Relaxed structures: AuCu6

A uniaxial stress strained AuCu6 along [0001]. Positive strain is tensile. Indices refer to the conventional cell of the ordered crystal (R-3m). On the cubic axes of the simpler crystal in which Cu and Au aren't told apart, [0001] is of the type <111>. The atoms and the rest of the lattice relaxed, so that the only stress is the imposed one.

AuCu6 (R-3m), -0.5% uniaxial strain along [0001], relaxed in PBEsol (Quantum ESPRESSO) (doubtful):
{"group": "R-3m", "cell": {"a": 2.634, "c": 43.177}, "sites": [["Au", "3b", 0, 0, 0.5], ["Cu", "6c", 0, 0, 0.0686], ["Cu", "6c", 0, 0, 0.2191], ["Cu", "6c", 0, 0, 0.3561]]}

AuCu6 (R-3m), -1% uniaxial strain along [0001], relaxed in PBEsol (Quantum ESPRESSO) (doubtful):
{"group": "R-3m", "cell": {"a": 2.639, "c": 42.96}, "sites": [["Au", "3b", 0, 0, 0.5], ["Cu", "6c", 0, 0, 0.0687], ["Cu", "6c", 0, 0, 0.2191], ["Cu", "6c", 0, 0, 0.3562]]}

AuCu6 (R-3m), -1.5% uniaxial strain along [0001], relaxed in PBEsol (Quantum ESPRESSO) (doubtful):
{"group": "R-3m", "cell": {"a": 2.645, "c": 42.743}, "sites": [["Au", "3b", 0, 0, 0.5], ["Cu", "6c", 0, 0, 0.0687], ["Cu", "6c", 0, 0, 0.219], ["Cu", "6c", 0, 0, 0.3562]]}

AuCu6 (R-3m), -1.5% uniaxial strain along [0001], other dimensions held, relaxed in PBEsol (Quantum ESPRESSO) (doubtful):
{"group": "R-3m", "cell": {"a": 2.633, "c": 42.743}, "sites": [["Au", "3b", 0, 0, 0.5], ["Cu", "6c", 0, 0, 0.0687], ["Cu", "6c", 0, 0, 0.219], ["Cu", "6c", 0, 0, 0.3562]]}
